Computed properties of Al2AuCu9 (P-3m1)

This crystal was modelled from AuCu3 (Pm-3m) by replacing 66.7% of the Au by Al in an ordered pattern.

r2SCAN: meta-GGA DFT, gave the structure
PBEsol: plane-wave DFT, relaxed for itself
MACE-MPA-0: machine-learned potential, relaxed for itself

Computing times, on virtual CPUs of a shared AMD EPYC server
Method | k-points | One run
r2SCAN | 8×8×5 | 66 s on 1 CPU
PBEsol | 8×8×5 | 45 s on 1 CPU
MACE-MPA-0 | n/a | under 1 s on 1 CPU
One run is the wall time to compute the 12-atom cell from scratch, at fixed geometry with those k-points, plus any analysis of its bands, orbitals and charges, which differs between methods.

The density of states is a broadened average over interpolated bands, and can be 20% or more from the value at the Fermi level itself.

The crystal is trigonal (P-3m1). Its primitive cell in POSCAR format:
Al2AuCu9
1.0
3.6878 0 3.6878
0 3.6878 3.6878
-3.6643 -3.6643 3.6643
Cu Au Al
9 1 2
Direct
0 0.5 0
0.3386 0.8307 0.3394
0.6614 0.1693 0.6606
0.5 0 0
0.8307 0.3386 0.3394
0.1693 0.6614 0.6606
0.1693 0.1693 0.6606
0.5 0.5 0
0.8307 0.8307 0.3394
0 0 0
0.3333 0.3333 0.3324
0.6667 0.6667 0.6676

At 0 K, r2SCAN finds no imaginary vibration at the zone centre. Its r2SCAN energy of mixing from AuCu3 and AlCu3 in the Pm-3m structure is +17 meV/atom.

Method | Formation energy (eV/atom) | Volume per atom (Å³) | Bulk modulus (GPa) | Density of states within 0.4 eV of E_F (states/eV per atom)
r2SCAN | −0.125 | 12.46 | n/a | 0.29
PBEsol | −0.130 | 12.32 | 158 | 0.31
MACE-MPA-0 | −0.120 | 12.90 | 130 | n/a

It has no band gap in r2SCAN, and the states at the Fermi level are mainly Al p, Cu d and Cu s.